Relaxed structures: IrNiSi2

Films of IrNiSi2 were cut with (010) or (110) faces. Each has the bulk's composition, and bare surfaces. Indices refer to the conventional cell of the ordered crystal (Pmc21). The in-plane lattice was held at the bulk's, and all atoms relaxed.

The (110) surface of IrNiSi2 (Pmc21), 8.7 Å film, relaxed in PBE (VASP):
24
Lattice="5.4323 0 0 0 6.8288 0 0 0 20.6892" pbc="T T F"
Si 3.68 3.29 6.773
Si 4.477 6.758 6.774
Ni 5.409 1.913 7.424
Ir 2.682 5.355 7.382
Ni 2.813 1.352 7.63
Ir 5.386 4.703 7.652
Si 1.033 0.023 8.291
Si 1.696 3.245 8.35
Si 4.444 1.526 9.454
Si 3.697 4.824 9.459
Ir 2.704 0.105 10.247
Ni 0.005 3.45 10.242
Ni 2.722 2.93 10.447
Ir 5.42 6.274 10.442
Si 0.981 1.555 11.231
Si 1.727 4.854 11.235
Si 4.412 3.134 12.339
Si 3.749 6.357 12.398
Ir 2.67 1.676 13.037
Ni 0.097 5.027 13.059
Ir 5.398 1.024 13.307
Ni 2.693 4.466 13.265
Si 0.963 3.089 13.916
Si 1.761 6.45 13.915
